Relaxed structures from a DFT study of Co on As's site in As2Se3 (C2/m)

They can include metastable forms and reference structures, such as a clean host or a free molecule. Learned potentials proposed many of the starting structures, and made any amorphous part.

A periodic cell (As19CoSe30, atomic moments summing to 1.9 μB), relaxed in r2SCAN+rVV10:
50
Lattice="-0.8078 0 9.4708 6.8407 -9.333 0.0162 6.8407 9.333 0.0162" pbc="T T T"
Se 5.032 -1.793 0.203
Se 5.049 1.819 0.224
Se 5.024 -5.582 0.332
Se 5.032 5.593 0.335
Se 11.855 0.001 0.352
As 9.559 -3.736 1.332
As 2.768 -1.829 1.265
As 9.542 0.003 1.331
As 2.784 1.835 1.271
As 9.554 3.746 1.332
Se 7.081 -7.472 2.725
Se 7.038 -3.77 2.714
Se 7.02 -0.004 2.697
Se 7.04 3.772 2.715
Se 7.076 7.473 2.734
Se 10.245 -1.866 3.248
Se 3.471 -0.003 3.23
Se 10.24 1.867 3.235
Se 3.469 -3.741 3.255
Se 3.469 3.732 3.261
As 7.984 -1.891 4.047
As 7.979 1.888 4.044
As 8.058 -5.643 4.105
As 1.219 0 4.058
As 8.063 5.643 4.113
As 4.775 -1.896 5.348
As 4.8 -5.611 5.379
As 11.659 -0.001 5.449
As 4.785 1.883 5.359
As 4.796 5.604 5.378
Se 9.43 -3.727 6.332
Se 9.43 3.723 6.332
Se 2.602 -1.814 6.366
Se 9.431 0.001 6.363
Se 2.614 1.792 6.399
Se 5.759 -3.727 6.734
Se 5.771 3.72 6.734
Se 5.786 -7.466 6.779
Se 5.788 7.465 6.772
Se 5.517 -0.008 6.888
Co 3.423 -0.003 8.059
As 3.359 -3.733 8.183
As 10.198 -1.863 8.185
As 10.197 1.858 8.186
As 3.384 3.732 8.193
Se 1.258 -0.002 9.108
Se 7.906 -5.636 9.202
Se 7.879 -1.888 9.198
Se 7.879 1.878 9.2
Se 7.887 5.636 9.192

A periodic cell (As19CoSe30, charge +2), relaxed in r2SCAN+rVV10:
50
Lattice="-0.8078 0 9.4708 6.8407 -9.333 0.0162 6.8407 9.333 0.0162" pbc="T T T"
Se 5.002 -1.676 0.127
Se 5.004 1.676 0.123
Se 5.054 -5.527 0.341
Se 5.058 5.528 0.331
Se 11.914 -0.001 0.363
As 9.584 -3.738 1.329
As 2.755 -1.823 1.283
As 2.758 1.825 1.288
As 9.578 3.74 1.329
As 9.576 -0.001 1.357
Se 7.077 -7.458 2.628
Se 7.074 7.456 2.624
Se 7.056 -3.742 2.66
Se 7.03 -0.002 2.662
Se 7.048 3.737 2.655
Se 3.41 -0.008 3.21
Se 3.421 -3.724 3.284
Se 10.232 -1.874 3.27
Se 10.23 1.878 3.259
Se 3.429 3.719 3.296
As 7.952 -1.877 4.039
As 1.123 -0.003 3.989
As 7.949 1.874 4.034
As 8.004 -5.632 4.062
As 7.997 5.628 4.055
As 4.859 -5.601 5.442
As 4.854 -1.901 5.39
As 4.858 1.897 5.387
As 4.85 5.601 5.431
As 11.744 0.003 5.505
Se 9.476 -3.743 6.372
Se 9.502 0.006 6.421
Se 2.682 1.711 6.447
Se 9.48 3.743 6.372
Se 2.678 -1.719 6.45
Se 5.847 -7.451 6.831
Se 5.817 -3.718 6.799
Se 5.817 3.719 6.79
Se 5.843 7.452 6.823
Se 5.52 -0.005 6.916
Co 3.39 -0.002 8.03
As 3.378 -3.713 8.172
As 10.249 -1.869 8.211
As 10.25 1.868 8.218
As 3.383 3.711 8.17
Se 1.256 0.004 9.118
Se 7.908 -5.62 9.202
Se 7.911 -1.891 9.232
Se 7.911 1.88 9.229
Se 7.902 5.617 9.194

A periodic cell (As19CoSe30, charge +2, atomic moments summing to 3.3 μB), relaxed in r2SCAN+rVV10:
50
Lattice="-0.8078 0 9.4708 6.8407 -9.333 0.0162 6.8407 9.333 0.0162" pbc="T T T"
Se 5.051 -1.803 0.215
Se 5.058 1.811 0.221
Se 5.015 -5.605 0.313
Se 11.85 -0.001 0.338
Se 5.017 5.608 0.311
As 9.529 -3.716 1.313
As 2.801 -1.881 1.291
As 9.536 0 1.341
As 2.807 1.884 1.291
As 9.528 3.717 1.313
Se 7.108 -7.496 2.687
Se 7.019 -3.771 2.672
Se 6.994 -0.001 2.671
Se 7.018 3.769 2.671
Se 7.104 7.493 2.687
Se 3.437 -3.707 3.199
Se 10.199 -1.885 3.225
Se 3.456 -0.003 3.225
Se 10.198 1.884 3.222
Se 3.437 3.699 3.202
As 7.928 -1.892 4.026
As 7.926 1.889 4.024
As 8.018 -5.643 4.071
As 1.206 -0.002 4.071
As 8.018 5.64 4.069
As 4.861 -5.595 5.437
As 4.806 -1.886 5.392
As 11.7 0.002 5.439
As 4.81 1.88 5.391
As 4.861 5.598 5.433
Se 9.459 -3.755 6.332
Se 9.46 0.002 6.327
Se 9.458 3.754 6.335
Se 2.621 -1.805 6.4
Se 2.626 1.795 6.403
Se 5.803 -7.474 6.806
Se 5.785 -3.725 6.809
Se 5.781 3.724 6.807
Se 5.802 7.476 6.805
Se 5.517 -0.002 6.923
Co 3.415 0 8.122
As 3.371 -3.752 8.167
As 10.194 -1.853 8.177
As 10.195 1.852 8.179
As 3.377 3.75 8.17
Se 1.283 0 9.138
Se 7.889 -5.658 9.214
Se 7.871 -1.884 9.197
Se 7.872 1.876 9.196
Se 7.887 5.653 9.209

A periodic cell (As19CoSe30, charge +4), relaxed in r2SCAN+rVV10:
50
Lattice="-0.8078 0 9.4708 6.8407 -9.333 0.0162 6.8407 9.333 0.0162" pbc="T T T"
Se 5.02 1.184 0.147
Se 5.02 -1.185 0.151
Se 5.036 -5.527 0.347
Se 11.97 -0.008 0.436
Se 5.033 5.516 0.356
As 2.636 -1.789 1.295
As 2.62 1.803 1.293
As 9.556 3.682 1.35
As 9.559 -3.687 1.358
As 9.598 -0.001 1.401
Se 7.165 -7.435 2.588
Se 7.036 -3.689 2.65
Se 7.042 3.69 2.649
Se 7.169 7.435 2.595
Se 7.075 0.002 2.697
Se 3.346 0.003 3.104
Se 3.396 -3.761 3.261
Se 10.219 -1.909 3.282
Se 10.219 1.898 3.271
Se 3.385 3.761 3.254
As 7.976 -5.587 4.038
As 7.986 5.584 4.04
As 7.936 -1.877 4.071
As 1.197 -0.009 4.14
As 7.938 1.877 4.072
As 4.759 -1.94 5.278
As 4.768 1.943 5.295
As 4.947 -5.606 5.459
As 11.825 -0.003 5.533
As 4.953 5.604 5.465
Se 2.553 -1.738 6.295
Se 2.557 1.74 6.3
Se 9.505 -3.774 6.435
Se 9.576 -0.009 6.446
Se 9.5 3.756 6.436
Se 5.825 -3.692 6.719
Se 5.831 3.694 6.735
Se 5.922 -7.45 6.848
Se 5.352 0.001 6.775
Se 5.919 7.442 6.854
Co 3.193 0.001 7.831
As 3.249 -3.923 8.132
As 3.252 3.908 8.134
As 10.297 -1.797 8.282
As 10.306 1.785 8.282
Se 1.093 0.001 9.11
Se 7.828 -5.532 9.182
Se 7.947 -1.826 9.223
Se 7.953 1.817 9.222
Se 7.836 5.532 9.183

A periodic cell (As19CoSe30, charge -2), relaxed in r2SCAN+rVV10:
50
Lattice="-0.8078 0 9.4708 6.8407 -9.333 0.0162 6.8407 9.333 0.0162" pbc="T T T"
Se 5.005 -1.698 0.038
Se 5.001 1.699 0.078
Se 11.864 0.013 0.296
Se 5.036 5.539 0.32
Se 4.998 -5.678 0.384
As 2.752 1.827 1.192
As 2.787 -1.829 1.287
As 9.544 3.76 1.276
As 9.658 -3.61 1.498
As 9.572 -0.122 1.568
Se 7.207 7.515 2.704
Se 7.144 -7.473 2.808
Se 7.073 -0.034 2.815
Se 7.049 3.767 2.847
Se 7.04 -3.774 2.87
Se 10.482 -1.883 3.08
Se 3.551 -3.736 3.205
Se 3.597 -0.021 3.19
Se 10.278 1.827 3.331
Se 3.546 3.71 3.375
As 1.366 -0.019 4.066
As 8.191 5.681 4.124
As 8.114 -5.645 4.211
As 8.05 1.946 4.194
As 7.605 -1.868 4.372
As 5.183 -1.895 5.232
As 4.818 1.929 5.308
As 4.719 -5.617 5.351
As 11.464 -0.006 5.444
As 4.671 5.609 5.388
Se 9.318 3.762 6.242
Se 9.305 -3.748 6.362
Se 9.262 -0.042 6.444
Se 2.667 1.685 6.373
Se 2.451 -1.731 6.586
Se 5.713 -7.486 6.695
Se 5.788 -3.766 6.729
Se 5.78 3.776 6.687
Se 5.678 7.49 6.759
Se 5.515 -0.035 6.861
As 3.261 -3.547 8.003
Co 3.387 -0.008 7.968
As 10.147 -1.834 8.217
As 3.31 3.734 8.184
As 10.135 1.879 8.321
Se 1.27 0.006 9.097
Se 7.869 -5.724 9.157
Se 7.838 1.916 9.243
Se 7.853 5.617 9.243
Se 7.855 -1.916 9.332

A periodic cell (As19CoSe30, charge -2, atomic moments summing to 1.9 μB), relaxed in r2SCAN+rVV10:
50
Lattice="-0.8078 0 9.4708 6.8407 -9.333 0.0162 6.8407 9.333 0.0162" pbc="T T T"
Se 4.999 -1.8 0.184
Se 5.03 1.808 0.233
Se 4.996 -5.599 0.328
Se 11.798 0.013 0.371
Se 5.022 5.617 0.356
As 2.745 -1.794 1.231
As 2.764 1.8 1.24
As 9.56 -3.776 1.344
As 9.458 -0.002 1.326
As 9.517 3.777 1.355
Se 7.05 -3.803 2.745
Se 6.992 -0.012 2.709
Se 7.101 -7.466 2.787
Se 7.068 3.799 2.771
Se 7.11 7.487 2.825
Se 3.512 -3.757 3.237
Se 10.22 -1.852 3.214
Se 3.51 0.009 3.209
Se 10.22 1.846 3.202
Se 3.498 3.756 3.251
As 7.961 -1.891 4.059
As 1.265 0.012 4.1
As 7.972 1.907 4.069
As 8.105 -5.645 4.157
As 8.161 5.686 4.219
As 4.86 -1.894 5.329
As 4.87 1.898 5.34
As 4.781 -5.63 5.383
As 4.805 5.625 5.393
As 11.632 -0.004 5.461
Se 9.435 -3.718 6.314
Se 2.647 -1.82 6.274
Se 9.399 -0.014 6.344
Se 2.68 1.808 6.34
Se 9.396 3.702 6.28
Se 5.802 -3.758 6.72
Se 5.845 3.747 6.716
Se 5.763 -7.479 6.795
Se 5.571 -0.017 6.818
Se 5.782 7.482 6.795
Co 3.412 -0.005 8.012
As 3.381 -3.688 8.188
As 10.143 -1.884 8.22
As 10.13 1.859 8.221
As 3.414 3.654 8.182
Se 1.161 0.004 9.142
Se 7.911 -5.646 9.152
Se 7.828 -1.904 9.176
Se 7.809 1.881 9.188
Se 7.872 5.641 9.17

A periodic cell (As19CoSe30, charge -4), relaxed in r2SCAN+rVV10:
50
Lattice="-0.8078 0 9.4708 6.8407 -9.333 0.0162 6.8407 9.333 0.0162" pbc="T T T"
Se 11.745 -0.081 0.344
Se 4.947 5.678 0.292
Se 5.106 -5.805 0.43
Se 5.23 -1.837 0.361
Se 5.212 2.066 0.459
As 2.917 1.717 1.214
As 2.856 -1.826 1.294
As 9.418 0 1.254
As 9.349 -3.774 1.388
As 9.658 3.776 1.356
Se 7.007 -3.697 2.629
Se 7.115 -7.456 2.725
Se 6.95 0.06 2.676
Se 7.088 3.797 2.688
Se 7.225 7.419 2.809
Se 3.627 -3.77 3.202
Se 10.109 -1.865 3.151
Se 3.648 -0.033 3.216
Se 10.209 1.787 3.223
Se 3.457 3.804 3.17
As 7.852 -1.862 3.997
As 7.966 1.931 4.046
As 8.105 -5.844 4.17
As 1.427 -0.086 4.22
As 8.23 5.589 4.16
As 4.886 -5.613 5.393
As 11.56 -0.017 5.417
As 4.742 1.99 5.36
As 4.711 5.648 5.376
As 4.738 -1.751 5.853
Se 2.023 -1.791 6.105
Se 2.449 1.958 6.053
Se 9.346 -3.741 6.295
Se 9.326 0.001 6.273
Se 9.484 3.734 6.28
Se 5.802 -7.582 6.738
Se 5.973 -3.951 6.749
Se 5.79 3.829 6.673
Se 5.64 7.489 6.824
Se 5.399 0.283 7.055
Co 3.575 -1.17 7.71
As 10.008 -1.87 8.108
As 3.512 -3.418 8.198
As 10.212 1.941 8.267
As 3.443 3.757 8.372
Se 1.658 -0.095 8.942
Se 7.696 -1.847 9.116
Se 7.872 1.948 9.14
Se 7.919 -5.709 9.194
Se 8.02 5.637 9.222

A periodic cell (As19CoSe30, charge -4, atomic moments summing to 3.4 μB), relaxed in r2SCAN+rVV10:
50
Lattice="-0.8078 0 9.4708 6.8407 -9.333 0.0162 6.8407 9.333 0.0162" pbc="T T T"
Se 5.009 -1.764 0.049
Se 4.997 1.782 0.056
Se 5.045 -5.588 0.269
Se 11.893 0.001 0.332
Se 5.04 5.596 0.282
As 2.769 -1.831 1.165
As 2.763 1.832 1.193
As 9.517 -3.56 1.504
As 9.543 3.556 1.51
As 9.714 0.01 1.625
Se 6.936 0.012 2.629
Se 7.055 -3.683 2.692
Se 7.068 3.721 2.709
Se 7.278 -7.499 2.981
Se 7.278 7.473 2.963
Se 10.39 -1.831 3.137
Se 10.424 1.851 3.109
Se 3.745 -0.003 3.214
Se 3.659 -3.735 3.306
Se 3.657 3.72 3.329
As 7.42 -1.858 4.145
As 1.556 -0.021 4.249
As 7.362 1.871 4.181
As 8.368 -5.863 4.434
As 8.349 5.786 4.377
As 4.95 -1.921 5.112
As 4.939 1.915 5.088
As 4.742 -5.629 5.341
As 4.747 5.624 5.331
As 11.5 -0.004 5.466
Se 9.381 -3.669 6.282
Se 2.463 -1.839 6.276
Se 9.377 3.677 6.295
Se 9.292 -0.003 6.415
Se 2.371 1.834 6.354
Se 5.809 -3.76 6.604
Se 5.785 3.755 6.603
Se 5.723 -7.513 6.739
Se 5.512 -0.007 6.667
Se 5.745 7.52 6.734
Co 3.269 0.001 7.811
As 3.336 -3.751 8.158
As 10.137 1.872 8.243
As 3.316 3.742 8.162
As 10.147 -1.886 8.25
Se 7.878 -5.678 9.214
Se 1.103 0.006 9.194
Se 7.888 5.708 9.164
Se 7.862 -1.956 9.263
Se 7.86 1.948 9.268

A periodic cell (As19CoSe30, charge -3, atomic moments summing to 1 μB), relaxed in r2SCAN+rVV10:
50
Lattice="-0.8078 0 9.4708 6.8407 -9.333 0.0162 6.8407 9.333 0.0162" pbc="T T T"
Se 4.962 -1.702 0.035
Se 5.076 1.865 0.189
Se 4.997 -5.499 0.304
Se 11.862 0.026 0.318
Se 5.05 5.72 0.369
As 2.719 -1.821 1.14
As 9.592 -3.711 1.244
As 2.844 1.865 1.282
As 9.56 0.142 1.506
As 9.54 3.624 1.558
Se 7.01 -0.024 2.708
Se 7.206 -7.462 2.769
Se 7.068 -3.748 2.818
Se 7.02 3.743 2.807
Se 7.157 7.526 2.897
Se 10.386 1.895 3.068
Se 3.643 0.031 3.178
Se 3.542 -3.764 3.301
Se 10.276 -1.776 3.322
Se 3.569 3.763 3.25
As 8.026 -1.891 4.133
As 1.416 0.061 4.111
As 8.189 -5.646 4.154
As 7.408 1.848 4.274
As 8.198 5.736 4.305
As 4.988 1.877 5.121
As 4.788 -1.934 5.25
As 4.729 5.617 5.326
As 4.698 -5.627 5.4
As 11.539 0.015 5.468
Se 2.574 -1.811 6.161
Se 9.368 -3.718 6.259
Se 9.31 3.71 6.336
Se 9.337 0.046 6.422
Se 2.427 1.742 6.614
Se 5.762 3.72 6.647
Se 5.754 -3.765 6.676
Se 5.773 7.499 6.71
Se 5.713 -7.45 6.79
Se 5.436 0.007 6.785
Co 3.371 0.006 7.964
As 3.327 3.543 8.028
As 3.286 -3.773 8.175
As 10.143 1.87 8.232
As 10.188 -1.851 8.271
Se 1.255 0.031 9.111
Se 7.826 5.745 9.126
Se 7.872 -1.933 9.183
Se 7.896 -5.588 9.254
Se 7.829 1.885 9.273

A periodic cell (As19CoSe30, charge -3, atomic moments summing to 2.7 μB), relaxed in r2SCAN+rVV10:
50
Lattice="-0.8078 0 9.4708 6.8407 -9.333 0.0162 6.8407 9.333 0.0162" pbc="T T T"
Se 5.002 -1.821 0.151
Se 5.029 1.794 0.155
Se 5.006 -5.664 0.346
Se 5.052 5.567 0.328
Se 11.856 0.008 0.354
As 2.756 1.841 1.174
As 2.78 -1.815 1.3
As 9.546 3.716 1.282
As 9.629 -3.609 1.517
As 9.561 -0.139 1.519
Se 6.982 -0.023 2.698
Se 7.027 -3.797 2.756
Se 7.173 -7.463 2.887
Se 7.087 3.759 2.85
Se 7.221 7.494 2.903
Se 10.373 -1.878 3.084
Se 3.642 -0.007 3.209
Se 3.606 -3.746 3.293
Se 10.262 1.777 3.3
Se 3.556 3.786 3.316
As 7.998 1.904 4.115
As 8.162 -5.619 4.226
As 7.367 -1.881 4.247
As 1.423 0.013 4.163
As 8.276 5.71 4.313
As 4.971 -1.891 5.106
As 4.733 -5.619 5.332
As 4.829 1.913 5.292
As 4.757 5.616 5.427
As 11.567 -0.001 5.495
Se 2.629 1.822 6.249
Se 9.354 3.694 6.248
Se 9.379 -3.701 6.361
Se 9.348 -0.041 6.421
Se 2.358 -1.817 6.503
Se 5.768 -7.484 6.749
Se 5.741 -3.727 6.653
Se 5.589 -0.015 6.709
Se 5.822 3.765 6.703
Se 5.733 7.484 6.824
Co 3.33 -0.028 7.931
As 3.248 -3.567 8.041
As 10.155 -1.854 8.218
As 3.368 3.748 8.211
As 10.168 1.846 8.297
Se 7.889 -5.746 9.122
Se 1.115 -0.019 9.232
Se 7.85 1.949 9.207
Se 7.848 -1.906 9.264
Se 7.844 5.616 9.275

A periodic cell (As19CoSe30, charge -1, atomic moments summing to 1 μB), relaxed in r2SCAN+rVV10:
50
Lattice="-0.8078 0 9.4708 6.8407 -9.333 0.0162 6.8407 9.333 0.0162" pbc="T T T"
Se 4.967 1.709 0.098
Se 5.063 -1.863 0.3
Se 5.01 5.547 0.323
Se 5.049 -5.633 0.364
Se 11.839 -0.02 0.358
As 2.737 1.791 1.219
As 9.557 -3.789 1.338
As 2.802 -1.839 1.287
As 9.522 -0.021 1.329
As 9.577 3.733 1.322
Se 7.059 -3.798 2.749
Se 7.03 -0.008 2.719
Se 7.047 3.757 2.72
Se 7.084 7.457 2.73
Se 7.091 -7.475 2.769
Se 10.25 -1.872 3.213
Se 3.475 -0.012 3.227
Se 3.501 3.743 3.24
Se 3.461 -3.751 3.291
Se 10.243 1.854 3.259
As 7.996 -1.92 4.064
As 1.22 -0.018 4.057
As 7.988 1.875 4.065
As 8.054 5.623 4.111
As 8.121 -5.666 4.168
As 4.787 1.931 5.301
As 4.79 -5.584 5.401
As 4.853 -1.874 5.387
As 4.776 5.62 5.394
As 11.646 0.006 5.465
Se 9.391 -3.7 6.302
Se 2.607 1.831 6.275
Se 9.431 3.727 6.343
Se 9.421 -0.006 6.367
Se 2.695 -1.746 6.473
Se 5.849 -3.722 6.747
Se 5.795 3.736 6.719
Se 5.797 -7.466 6.778
Se 5.785 7.46 6.787
Se 5.502 0.025 6.87
Co 3.411 -0.015 8.032
As 3.349 3.689 8.115
As 3.443 -3.693 8.224
As 10.178 -1.876 8.209
As 10.195 1.878 8.195
Se 1.238 -0.028 9.117
Se 7.871 -5.652 9.16
Se 7.858 -1.88 9.2
Se 7.871 1.897 9.194
Se 7.935 5.62 9.187

A periodic cell (As19CoSe30, charge -1, atomic moments summing to 2.8 μB), relaxed in r2SCAN+rVV10:
50
Lattice="-0.8078 0 9.4708 6.8407 -9.333 0.0162 6.8407 9.333 0.0162" pbc="T T T"
Se 5.029 -1.831 0.223
Se 5.031 1.831 0.223
Se 5.018 -5.605 0.334
Se 5.02 5.606 0.334
Se 11.82 0.001 0.353
As 2.75 -1.812 1.248
As 2.752 1.814 1.248
As 9.554 -3.759 1.34
As 9.498 0.002 1.309
As 9.553 3.759 1.34
Se 7.051 -3.783 2.728
Se 7.011 -0.001 2.701
Se 7.049 3.783 2.728
Se 7.101 -7.471 2.771
Se 7.101 7.47 2.772
Se 3.477 -3.762 3.245
Se 10.232 -1.858 3.219
Se 3.496 -0.001 3.223
Se 10.231 1.856 3.218
Se 3.478 3.758 3.245
As 8.093 -5.634 4.144
As 7.98 -1.891 4.055
As 1.253 -0.001 4.086
As 7.979 1.89 4.053
As 8.093 5.632 4.145
As 4.781 -5.6 5.395
As 4.825 -1.886 5.37
As 4.828 1.884 5.37
As 4.781 5.6 5.393
As 11.65 -0.001 5.452
Se 9.409 -3.71 6.313
Se 2.631 -1.818 6.345
Se 9.418 0 6.337
Se 2.633 1.817 6.347
Se 9.409 3.708 6.313
Se 5.817 -3.738 6.742
Se 5.817 3.737 6.742
Se 5.787 -7.469 6.777
Se 5.64 -0.002 6.801
Se 5.789 7.468 6.775
Co 3.384 -0.001 8.077
As 3.39 -3.707 8.186
As 10.17 -1.871 8.189
As 10.169 1.868 8.188
As 3.391 3.704 8.184
Se 7.894 -5.643 9.178
Se 7.85 -1.891 9.177
Se 1.112 -0.002 9.184
Se 7.847 1.886 9.177
Se 7.893 5.639 9.177

A periodic cell (As19CoSe30, charge +1, atomic moments summing to 2.6 μB), relaxed in r2SCAN+rVV10:
50
Lattice="-0.8078 0 9.4708 6.8407 -9.333 0.0162 6.8407 9.333 0.0162" pbc="T T T"
Se 5.043 -1.815 0.215
Se 5.043 1.817 0.212
Se 5.02 -5.581 0.323
Se 5.022 5.585 0.319
Se 11.865 -0.001 0.352
As 9.548 -3.73 1.328
As 2.783 -1.85 1.29
As 9.543 0 1.321
As 2.782 1.851 1.286
As 9.544 3.731 1.328
Se 7.091 -7.469 2.708
Se 7.035 -3.768 2.688
Se 7.014 -0.001 2.669
Se 7.032 3.766 2.687
Se 7.089 7.468 2.706
Se 3.454 -3.734 3.244
Se 10.22 -1.867 3.224
Se 3.464 -0.004 3.201
Se 10.218 1.869 3.219
Se 3.454 3.73 3.247
As 7.951 -1.889 4.032
As 7.949 1.887 4.03
As 8.045 -5.637 4.099
As 1.207 -0.002 4.051
As 8.044 5.636 4.095
As 4.829 -5.608 5.401
As 4.799 -1.888 5.388
As 4.803 1.885 5.379
As 4.82 5.605 5.391
As 11.696 0.001 5.453
Se 9.449 -3.721 6.335
Se 9.453 3.721 6.336
Se 2.608 -1.804 6.379
Se 9.459 0.003 6.353
Se 2.615 1.796 6.38
Se 5.802 -7.466 6.795
Se 5.767 -3.727 6.769
Se 5.763 3.725 6.764
Se 5.799 7.464 6.789
Se 5.516 0 6.928
Co 3.41 -0.005 8.091
As 3.355 -3.739 8.191
As 10.203 -1.86 8.182
As 10.204 1.858 8.185
As 3.357 3.738 8.191
Se 1.266 -0.003 9.127
Se 7.888 -5.638 9.205
Se 7.88 -1.896 9.195
Se 7.879 1.888 9.192
Se 7.886 5.637 9.2

A periodic cell (As19CoSe30, charge +1, atomic moments summing to 4.2 μB), relaxed in r2SCAN+rVV10:
50
Lattice="-0.8078 0 9.4708 6.8407 -9.333 0.0162 6.8407 9.333 0.0162" pbc="T T T"
Se 5.042 -1.822 0.241
Se 5.047 1.827 0.238
Se 5.009 -5.625 0.321
Se 11.833 -0.004 0.346
Se 5.009 5.621 0.312
As 9.525 -3.727 1.311
As 2.779 -1.864 1.278
As 9.518 -0.002 1.336
As 2.784 1.864 1.275
As 9.523 3.729 1.312
Se 7.117 -7.485 2.727
Se 7.024 -3.779 2.69
Se 6.995 -0.001 2.674
Se 7.022 3.777 2.688
Se 7.11 7.481 2.729
Se 3.439 -3.704 3.184
Se 10.207 -1.883 3.212
Se 3.479 -0.004 3.199
Se 10.205 1.885 3.208
Se 3.44 3.695 3.176
As 7.94 -1.891 4.025
As 7.938 1.888 4.024
As 8.049 -5.634 4.1
As 1.243 -0.004 4.085
As 8.046 5.629 4.098
As 4.849 -5.593 5.43
As 4.84 -1.859 5.415
As 11.691 0.002 5.439
As 4.848 1.857 5.408
As 4.851 5.599 5.423
Se 9.458 -3.741 6.312
Se 9.446 0.002 6.305
Se 9.455 3.743 6.323
Se 2.633 -1.814 6.38
Se 2.64 1.808 6.361
Se 5.81 -7.472 6.792
Se 5.789 -3.73 6.808
Se 5.789 3.731 6.802
Se 5.808 7.474 6.792
Se 5.649 -0.001 6.865
Co 3.351 0.005 8.149
As 3.373 -3.736 8.182
As 10.182 -1.853 8.178
As 10.185 1.85 8.181
As 3.378 3.734 8.172
Se 7.878 -5.663 9.201
Se 7.86 -1.883 9.185
Se 1.139 0.001 9.202
Se 7.861 1.875 9.188
Se 7.875 5.659 9.194

A periodic cell (As19CoSe30, charge +1, atomic moments summing to 0.7 μB), relaxed in r2SCAN+rVV10:
50
Lattice="-0.8078 0 9.4708 6.8407 -9.333 0.0162 6.8407 9.333 0.0162" pbc="T T T"
Se 5 -1.693 0.139
Se 5.004 1.694 0.138
Se 5.036 -5.554 0.343
Se 11.876 0 0.344
Se 5.038 5.553 0.337
As 9.569 -3.751 1.324
As 2.74 -1.825 1.256
As 9.556 0 1.342
As 2.742 1.826 1.257
As 9.566 3.754 1.325
Se 7.065 -7.465 2.664
Se 7.034 -3.753 2.693
Se 7.051 -0.002 2.714
Se 7.029 3.749 2.691
Se 7.06 7.465 2.662
Se 3.393 -0.003 3.206
Se 3.441 -3.709 3.267
Se 10.242 -1.875 3.258
Se 10.239 1.876 3.252
Se 3.445 3.703 3.273
As 1.128 -0.002 4.023
As 8.023 -5.636 4.071
As 7.981 -1.898 4.066
As 7.977 1.894 4.064
As 8.019 5.633 4.065
As 4.816 -5.606 5.405
As 4.832 -1.888 5.362
As 4.834 1.886 5.362
As 4.81 5.604 5.398
As 11.682 0.002 5.46
Se 9.439 -3.748 6.349
Se 9.442 3.748 6.348
Se 9.454 0.002 6.393
Se 2.67 -1.719 6.458
Se 2.67 1.713 6.455
Se 5.791 -7.46 6.8
Se 5.781 -3.716 6.763
Se 5.781 3.716 6.758
Se 5.787 7.46 6.795
Se 5.53 -0.003 6.894
Co 3.421 0 8.039
As 3.362 -3.713 8.174
As 10.216 -1.876 8.201
As 10.216 1.876 8.203
As 3.366 3.709 8.17
Se 1.263 0.001 9.096
Se 7.888 -5.618 9.182
Se 7.888 -1.897 9.229
Se 7.889 1.889 9.228
Se 7.883 5.616 9.178

A periodic cell (As19CoSe30, charge +3, atomic moments summing to 0.8 μB), relaxed in r2SCAN+rVV10:
50
Lattice="-0.8078 0 9.4708 6.8407 -9.333 0.0162 6.8407 9.333 0.0162" pbc="T T T"
Se 5.007 -1.199 0.144
Se 5.007 1.198 0.138
Se 5.041 -5.524 0.352
Se 11.973 -0.002 0.437
Se 5.042 5.521 0.36
As 2.621 -1.772 1.28
As 2.616 1.781 1.28
As 9.561 -3.698 1.375
As 9.608 -0.001 1.414
As 9.558 3.699 1.368
Se 7.129 -7.441 2.61
Se 7.126 7.436 2.617
Se 7.044 -3.694 2.659
Se 7.085 0 2.707
Se 7.046 3.69 2.658
Se 3.35 -0.002 3.122
Se 3.423 -3.74 3.267
Se 10.235 -1.897 3.314
Se 10.235 1.887 3.313
Se 3.416 3.736 3.263
As 8.002 -5.608 4.04
As 8.006 5.6 4.039
As 7.952 -1.882 4.081
As 1.183 -0.007 4.118
As 7.955 1.879 4.083
As 4.741 -1.947 5.264
As 4.75 1.946 5.272
As 4.929 -5.606 5.433
As 4.934 5.6 5.44
As 11.799 -0.001 5.503
Se 2.544 -1.752 6.296
Se 2.552 1.751 6.302
Se 9.505 -3.784 6.448
Se 9.502 3.777 6.445
Se 9.569 -0.005 6.452
Se 5.829 -3.691 6.686
Se 5.831 3.689 6.7
Se 5.912 -7.448 6.819
Se 5.342 0.001 6.767
Se 5.91 7.443 6.823
Co 3.189 -0.002 7.818
As 3.267 -3.902 8.148
As 3.267 3.899 8.153
As 10.299 -1.8 8.29
As 10.302 1.795 8.287
Se 1.078 0.001 9.074
Se 7.842 -5.531 9.177
Se 7.958 -1.828 9.242
Se 7.961 1.82 9.241
Se 7.844 5.522 9.175

A periodic cell (As19CoSe30, charge +3, atomic moments summing to 4 μB), relaxed in r2SCAN+rVV10:
50
Lattice="-0.8078 0 9.4708 6.8407 -9.333 0.0162 6.8407 9.333 0.0162" pbc="T T T"
Se 5.074 -1.827 0.216
Se 5.055 1.802 0.195
Se 5.027 -5.596 0.317
Se 11.859 0.005 0.336
Se 5.025 5.585 0.313
As 9.534 -3.683 1.321
As 2.823 -1.911 1.322
As 9.523 0.003 1.33
As 2.81 1.9 1.32
As 9.534 3.681 1.317
Se 6.991 0 2.63
Se 7.155 -7.489 2.68
Se 7.031 -3.771 2.655
Se 7.021 3.766 2.658
Se 7.158 7.484 2.671
Se 3.435 -3.704 3.202
Se 10.199 -1.871 3.208
Se 3.49 -0.003 3.206
Se 10.197 1.872 3.212
Se 3.438 3.705 3.201
As 7.916 -1.885 3.999
As 7.915 1.882 4.003
As 8.023 -5.628 4.087
As 1.241 -0.003 4.064
As 8.013 5.623 4.078
As 4.824 -1.868 5.43
As 4.809 1.879 5.42
As 4.906 -5.597 5.459
As 11.756 -0.001 5.473
As 4.895 5.598 5.455
Se 9.479 -3.768 6.34
Se 9.488 3.778 6.334
Se 9.499 -0.006 6.351
Se 2.618 1.81 6.421
Se 2.635 -1.789 6.453
Se 5.839 -7.475 6.836
Se 5.817 -3.714 6.809
Se 5.808 3.72 6.805
Se 5.833 7.472 6.833
Se 5.534 0.005 6.963
As 3.377 -3.764 8.173
As 10.209 -1.844 8.191
Co 3.418 -0.006 8.174
As 10.211 1.843 8.184
As 3.361 3.762 8.16
Se 7.904 -5.658 9.219
Se 7.877 -1.88 9.174
Se 1.311 -0.003 9.166
Se 7.878 1.877 9.171
Se 7.912 5.652 9.214
